Relaxed structures: MoPd

The crystal structure of MoPd was changed from Pmma to CsCl type or CuPt type. The composition was held, and the atoms and the lattice relaxed within each structure's symmetry.

MoPd (Pmma), relaxed in OFR2 (VASP):
{"group": "Pmma", "cell": {"a": 4.437, "b": 2.706, "c": 4.92}, "sites": [["Mo", "2e", 0.25, 0, 0.8403], ["Pd", "2f", 0.25, 0.5, 0.3412]]}

MoPd (Pm-3m), unstable to distortion according to a learned potential, relaxed in r2SCAN (VASP):
{"group": "Pm-3m", "cell": {"a": 3.142}, "sites": [["Mo", "1a", 0, 0, 0], ["Pd", "1b", 0.5, 0.5, 0.5]]}

MoPd (Pm-3m), unstable to distortion according to a learned potential, relaxed in PBEsol (GPAW):
{"group": "Pm-3m", "cell": {"a": 3.12}, "sites": [["Mo", "1a", 0, 0, 0], ["Pd", "1b", 0.5, 0.5, 0.5]]}

MoPd (Pm-3m), unstable to distortion according to a learned potential, relaxed in OFR2 (VASP):
{"group": "Pm-3m", "cell": {"a": 3.124}, "sites": [["Mo", "1a", 0, 0, 0], ["Pd", "1b", 0.5, 0.5, 0.5]]}

MoPd (R-3m), relaxed in r2SCAN (VASP):
{"group": "R-3m", "cell": {"a": 2.751, "c": 13.873}, "sites": [["Mo", "3a", 0, 0, 0], ["Pd", "3b", 0, 0, 0.5]]}

MoPd (R-3m), relaxed in PBEsol (GPAW):
{"group": "R-3m", "cell": {"a": 2.733, "c": 13.734}, "sites": [["Mo", "3a", 0, 0, 0], ["Pd", "3b", 0, 0, 0.5]]}

MoPd (R-3m), relaxed in OFR2 (VASP):
{"group": "R-3m", "cell": {"a": 2.737, "c": 13.775}, "sites": [["Mo", "3a", 0, 0, 0], ["Pd", "3b", 0, 0, 0.5]]}
